Relaxed structures from a DFT study of Cd on Si's site in Si2ON2 (Cmc21)

They can include metastable forms and reference structures, such as a clean host or a free molecule. Learned potentials proposed many of the starting structures, and made any amorphous part.

A periodic cell (CdN32O16Si31, charge +3, net moment 1 μB), relaxed in DD-RSH-CAM:
80
Lattice="8.8846 -5.5009 0 -8.8846 -5.5009 0 0 -5.5009 -9.712" pbc="T T T"
Si -2.833 -12.934 -9.676
O 4.439 -12.523 -9.656
Si -1.62 -10.167 -9.702
Si 7.288 -10.18 -9.59
Si 1.509 -10.07 -9.608
O -0.04 -9.81 -9.572
O -4.406 -12.586 -9.546
O -0.084 -15.338 -9.342
N -2.525 -8.919 -8.95
N -2.577 -14.435 -8.921
N -1.941 -11.671 -8.935
N 6.838 -11.678 -8.903
N 1.976 -11.584 -8.923
N -6.145 -10.281 -8.867
N 2.415 -8.805 -8.885
N -6.549 -11.428 -8.708
Si 1.598 -11.876 -7.268
Si -1.55 -11.827 -7.265
Si -2.855 -9.09 -7.271
Si -1.614 -6.328 -7.266
Si -6.016 -9.294 -7.209
Si 2.87 -9.07 -7.223
Si 6.006 -9.058 -7.245
O -0.02 -6.652 -7.18
O 0.028 -12.111 -7.09
O -4.438 -9.434 -7.107
Si 1.522 -6.342 -7.108
O 4.43 -9.322 -7.022
N -6.425 -7.718 -6.602
N -2.461 -13.063 -6.498
N 2.006 -10.374 -6.512
N -1.93 -10.319 -6.51
N 6.911 -10.328 -6.495
N -2.48 -7.596 -6.504
N 2.44 -7.596 -6.447
N 1.919 -4.883 -6.363
Si 1.607 -10.218 -4.854
Si -6.019 -7.518 -4.901
Si -1.535 -10.177 -4.846
Si -2.875 -7.457 -4.848
Si 2.906 -7.439 -4.818
Si 6.034 -7.404 -4.838
Si -1.615 -4.679 -4.832
O -4.462 -7.256 -4.665
Si 1.514 -4.691 -4.746
O 0.046 -9.898 -4.58
O 4.456 -7.118 -4.598
O -0.043 -4.452 -4.509
N 1.959 -11.765 -4.159
N -1.953 -11.658 -4.073
N 2.533 -8.955 -4.085
N -2.421 -8.925 -4.063
N 6.408 -8.908 -4.08
N -2.028 -6.178 -4.074
N 1.96 -6.202 -4.058
N -6.437 -8.965 -4.011
Si 2.997 -9.074 -2.453
Si -7.328 -6.438 -2.506
Si 1.537 -6.354 -2.463
Si -2.818 -9.084 -2.413
Si -1.639 -6.3 -2.428
Si 7.34 -6.321 -2.422
Si 2.951 -3.601 -2.387
Si -2.811 -3.541 -2.419
O 0.014 -12.166 -2.228
O -4.384 -9.367 -2.159
O -0.022 -6.654 -2.191
O 4.509 -9.312 -2.122
N 1.923 -10.321 -1.963
N 2.415 -7.609 -1.666
N 6.453 -7.556 -1.653
N -1.962 -4.819 -1.659
N -1.868 -10.296 -1.638
N -6.431 -7.615 -1.624
N -2.399 -7.604 -1.625
Cd 0.236 -8.896 -1.46
N 2.218 -5.011 -1.486
Si 3.011 -6.624 -0.413
Si -2.848 -1.916 -0.008
Si 2.949 -1.906 -0.006

A periodic cell (CdN32O16Si31, charge +4), relaxed in HSE06:
80
Lattice="8.8846 -5.5009 0 -8.8846 -5.5009 0 0 -5.5009 -9.712" pbc="T T T"
O 0.077 -15.961 -9.706
Si 2.795 -12.876 -9.691
Si 1.549 -10.063 -9.682
Cd 0.097 -7.184 -9.692
O -0.039 -9.623 -9.55
O -4.283 -12.655 -9.544
N -6.377 -10.129 -9.537
O 4.351 -12.659 -9.419
N -2.348 -14.493 -9
N 6.872 -11.787 -8.995
N -1.803 -11.729 -8.994
N -2.574 -8.998 -8.987
N 1.889 -11.608 -8.945
N -6.467 -11.284 -8.878
N -6.361 -9.022 -8.879
N 2.357 -8.679 -8.94
Si 6.032 -9.097 -7.358
Si -1.537 -11.865 -7.294
Si -2.841 -9.107 -7.29
Si 2.862 -8.926 -7.281
O 0.091 -6.549 -7.329
Si -1.581 -6.325 -7.321
Si 1.555 -11.707 -7.249
O 4.421 -9.326 -7.192
Si 1.653 -6.079 -7.241
Si -5.972 -8.985 -7.134
O 0.035 -12.143 -6.958
O -4.43 -9.365 -6.98
N -2.502 -13.1 -6.577
N -1.931 -10.355 -6.571
N 6.904 -10.353 -6.553
N 2.572 -12.926 -6.547
N 1.926 -10.173 -6.533
N -2.387 -7.613 -6.547
N 2.524 -7.38 -6.545
N -6.971 -10.13 -6.385
Si -1.579 -10.21 -4.9
Si 1.529 -10.041 -4.861
Si -2.783 -7.462 -4.885
Si 5.98 -7.453 -4.917
Si -5.908 -7.211 -4.911
Si 2.859 -7.214 -4.887
Si -1.649 -4.684 -4.879
Si 1.449 -4.488 -4.745
O -0.029 -9.846 -4.584
O -4.361 -7.123 -4.619
O 4.428 -7.069 -4.557
O -0.11 -4.239 -4.561
N -1.954 -11.735 -4.181
N -2.492 -8.975 -4.152
N 2.014 -11.525 -4.115
N 6.274 -8.974 -4.136
N 2.421 -8.747 -4.135
N -1.892 -6.21 -4.132
N 1.998 -5.968 -4.047
N -6.695 -8.562 -3.899
Si -7.457 -7.066 -2.922
Si 3.085 -8.719 -2.619
Si -2.812 -9.115 -2.486
Si -1.55 -6.353 -2.463
Si 7.204 -6.393 -2.521
Si -2.883 -3.643 -2.461
Si 1.557 -6.218 -2.406
O -0.069 -1.42 -2.353
O -4.417 -9.371 -2.283
Si 2.933 -3.534 -2.329
O 4.381 -9.483 -2.184
O 0.028 -6.576 -2.167
N -1.983 -10.413 -1.743
N -2.392 -7.639 -1.719
N 6.308 -7.625 -1.694
N 2.472 -7.521 -1.656
N -1.981 -4.864 -1.694
N -6.413 -7.489 -1.627
N 1.979 -4.748 -1.614
Si 7.392 -4.767 -0.088
Si -2.697 -7.492 -0.047
Si -5.847 -7.274 -0.025
Si -1.606 -4.701 -0.027
Si -2.983 -1.992 -0.016

A periodic cell (CdN32O16Si31, charge +4), relaxed in DD-RSH-CAM:
80
Lattice="8.8846 -5.5009 0 -8.8846 -5.5009 0 0 -5.5009 -9.712" pbc="T T T"
O 0.02 -15.935 -9.708
Si 2.806 -12.9 -9.704
Si 1.56 -10.085 -9.685
Cd 0.091 -7.125 -9.705
O -4.308 -12.68 -9.583
O -0.021 -9.686 -9.562
O 4.359 -12.734 -9.465
N -6.398 -10.152 -9.518
N -2.373 -14.477 -8.986
N 6.848 -11.768 -8.976
N -1.851 -11.715 -8.976
N -2.517 -8.975 -8.967
N 1.926 -11.626 -8.945
N -6.493 -11.31 -8.872
N -6.355 -9.057 -8.879
N 2.356 -8.701 -8.933
Si -1.546 -11.847 -7.288
Si 1.562 -11.719 -7.257
Si -2.826 -9.088 -7.282
Si 6.028 -9.077 -7.343
Si 2.864 -8.934 -7.28
O 0.084 -6.503 -7.345
Si -1.584 -6.308 -7.312
O 4.425 -9.27 -7.18
Si 1.647 -6.089 -7.235
Si -5.962 -8.998 -7.137
O 0.029 -12.084 -7.003
O -4.416 -9.309 -7.016
N -2.48 -13.093 -6.555
N -1.954 -10.35 -6.552
N 2.536 -12.958 -6.54
N 6.885 -10.344 -6.541
N 1.958 -10.197 -6.53
N -2.366 -7.603 -6.532
N 2.492 -7.399 -6.54
N -6.93 -10.155 -6.377
Si -1.582 -10.205 -4.891
Si 1.535 -10.067 -4.866
Si -2.788 -7.458 -4.878
Si 5.988 -7.451 -4.903
Si -5.919 -7.24 -4.914
Si 2.854 -7.237 -4.896
Si -1.643 -4.685 -4.874
O -4.375 -7.185 -4.662
Si 1.465 -4.513 -4.749
O -0.021 -9.911 -4.621
O 4.418 -7.154 -4.566
O -0.09 -4.321 -4.596
N -1.996 -11.71 -4.158
N 2.027 -11.545 -4.118
N -2.454 -8.954 -4.133
N 6.338 -8.948 -4.114
N 2.404 -8.76 -4.136
N -1.941 -6.191 -4.112
N 2.026 -5.981 -4.043
N -6.71 -8.576 -3.893
Si -7.462 -7.066 -2.924
Si 3.109 -8.684 -2.648
Si -2.815 -9.093 -2.478
Si 7.205 -6.371 -2.511
Si -1.556 -6.339 -2.455
O 8.82 -6.868 -2.379
Si 1.56 -6.22 -2.41
Si -2.848 -3.621 -2.449
O -4.421 -9.296 -2.307
Si 2.925 -3.533 -2.33
O 4.414 -9.4 -2.222
O 0.025 -6.524 -2.209
N -2.022 -10.405 -1.729
N -2.373 -7.63 -1.7
N 6.363 -7.622 -1.668
N 2.458 -7.53 -1.661
N -1.989 -4.86 -1.675
N -6.455 -7.509 -1.613
N 2.005 -4.765 -1.61
Si 7.353 -4.752 -0.077
Si -2.719 -7.481 -0.039
Si -5.862 -7.298 -0.022
Si -1.592 -4.702 -0.016
Si -2.964 -1.993 -0.005

A periodic cell (CdN32O16Si31, charge +2), relaxed in r2SCAN:
80
Lattice="8.8846 -5.5009 0 -8.8846 -5.5009 0 0 -5.5009 -9.712" pbc="T T T"
Si -2.85 -12.928 -9.684
Si -1.625 -10.165 -9.711
O 4.412 -12.515 -9.604
Si 7.276 -10.186 -9.564
Si 1.504 -10.046 -9.633
O -4.407 -12.501 -9.515
O -0.054 -9.732 -9.548
O -0.11 -15.329 -9.144
N -1.897 -11.69 -8.954
N 1.927 -11.589 -8.952
N -2.579 -8.945 -8.952
N 6.835 -11.704 -8.908
N -6.041 -10.251 -8.855
N 6.239 -8.95 -8.939
N 2.443 -8.785 -8.924
N -6.572 -11.386 -8.747
Si 1.606 -11.872 -7.281
Si -1.531 -11.84 -7.272
Si -2.858 -9.113 -7.258
Si -1.633 -6.34 -7.266
Si -6.008 -9.291 -7.215
Si 2.852 -9.054 -7.248
Si 5.987 -9.061 -7.246
O -0.043 -6.724 -7.162
O 0.038 -12.197 -7.062
Si 1.494 -6.313 -7.148
O -4.424 -9.519 -6.99
O 4.413 -9.363 -6.982
N 2.526 -13.189 -6.64
N -2.487 -13.052 -6.514
N -1.872 -10.315 -6.524
N 1.956 -10.344 -6.543
N 6.92 -10.325 -6.504
N -2.518 -7.6 -6.508
N 2.472 -7.546 -6.5
N 1.841 -4.839 -6.398
Si 1.631 -10.206 -4.85
Si -6.02 -7.512 -4.912
Si -1.501 -10.169 -4.845
Si -2.878 -7.458 -4.84
Si 2.919 -7.424 -4.842
Si 6.03 -7.377 -4.841
Si -1.626 -4.665 -4.832
Si 1.498 -4.682 -4.76
O 0.067 -9.818 -4.565
O -4.462 -7.199 -4.618
O 4.46 -6.995 -4.599
O -0.057 -4.375 -4.474
N 1.923 -11.784 -4.202
N -1.898 -11.664 -4.077
N -6.39 -8.992 -4.05
N 2.617 -8.958 -4.145
N -2.437 -8.941 -4.069
N 6.356 -8.905 -4.099
N -1.997 -6.184 -4.087
N 1.903 -6.22 -4.098
Si 2.947 -9.175 -2.458
Si 1.52 -6.382 -2.487
Si -7.293 -6.35 -2.495
Si -2.802 -9.107 -2.405
Si -1.643 -6.309 -2.427
Si 7.38 -6.337 -2.409
Si 2.964 -3.613 -2.407
Si -2.842 -3.544 -2.426
O -8.843 -6.736 -2.198
O -4.369 -9.463 -2.145
O 4.495 -9.352 -2.105
O -0.038 -6.689 -2.149
N 1.954 -10.356 -1.863
N -6.386 -7.614 -1.681
N 2.427 -7.623 -1.701
N 6.425 -7.551 -1.661
N -1.948 -4.811 -1.674
N -1.814 -10.297 -1.619
N -2.457 -7.595 -1.643
N 2.185 -5.009 -1.518
Cd 0.368 -8.978 -1.314
Si 2.983 -6.632 -0.437
Si 2.945 -1.857 -0.058
Si -2.876 -1.932 -0.011

A periodic cell (CdN32O16Si31, charge -3, atomic moments summing to 0.6 μB), relaxed in r2SCAN:
80
Lattice="8.8846 -5.5009 0 -8.8846 -5.5009 0 0 -5.5009 -9.712" pbc="T T T"
Si -1.588 -10.176 -9.705
O 4.467 -12.446 -9.607
Si 7.373 -10.136 -9.561
O -4.5 -12.529 -9.533
O 0 -9.87 -9.48
N -2.652 -14.428 -8.957
N -1.967 -11.694 -8.961
N 1.933 -11.712 -8.996
N 6.93 -11.739 -8.999
N 2.557 -8.996 -9.01
N -2.534 -8.943 -8.974
N 1.803 -6.351 -8.952
N -6.145 -8.874 -8.945
O 8.364 -10.126 -8.134
Si -1.374 -6.098 -7.375
Si 1.596 -11.863 -7.316
Si -1.562 -11.825 -7.293
Si -5.922 -9.088 -7.327
Si 2.846 -9.072 -7.318
Si 5.973 -9.072 -7.258
Si -2.802 -9.004 -7.266
Si 1.569 -6.335 -7.325
O 0.011 -12.175 -7.078
O 4.401 -9.364 -6.996
O -4.354 -9.373 -6.925
O 0.049 -6.697 -6.806
N 2.524 -13.087 -6.551
N -6.839 -10.341 -6.552
N 1.935 -10.334 -6.571
N 2.52 -7.571 -6.554
N -2.396 -7.505 -6.563
N -2.487 -13.053 -6.52
N -1.88 -10.299 -6.546
N 6.708 -10.363 -6.406
Si -1.527 -10.152 -4.864
Si 1.622 -10.197 -4.875
Si -5.987 -7.462 -4.898
Si -2.818 -7.403 -4.916
Si 2.901 -7.428 -4.905
Si 1.592 -4.699 -4.917
Si 6.043 -7.4 -4.845
Si -1.599 -4.68 -4.844
O 0.003 -4.377 -4.684
O 0.049 -9.845 -4.621
O -4.412 -7.135 -4.641
O 4.469 -7.062 -4.618
N 1.935 -11.752 -4.195
N 2.586 -8.944 -4.184
N -1.927 -11.654 -4.102
N -6.381 -8.964 -4.13
N -2.445 -8.91 -4.107
N 6.432 -8.9 -4.079
N -1.947 -6.176 -4.064
N 1.953 -6.204 -4.129
Si 2.881 -9.107 -2.482
Si 1.593 -6.353 -2.456
Si -7.302 -6.332 -2.496
Si 2.87 -3.583 -2.455
Si -2.842 -9.093 -2.428
Si -1.572 -6.343 -2.411
Si 7.326 -6.303 -2.409
Si -2.847 -3.568 -2.425
O 0.005 -12.201 -2.256
O -4.434 -9.4 -2.24
O 4.471 -9.388 -2.211
O 0.01 -6.659 -2.193
N 1.926 -10.325 -1.951
N -6.402 -7.592 -1.714
N -2.502 -7.574 -1.663
N 2.519 -7.582 -1.717
N 6.42 -7.579 -1.685
N -1.936 -4.825 -1.668
N 1.944 -4.835 -1.705
N -1.96 -10.325 -1.644
Cd 1.018 -9.885 -0.054
Si -2.942 -7.426 0
Si 2.923 -7.439 -0.026
Si 1.586 -4.698 -0.023
Si -2.878 -1.915 -0.023
Si 2.793 -1.903 -0.014
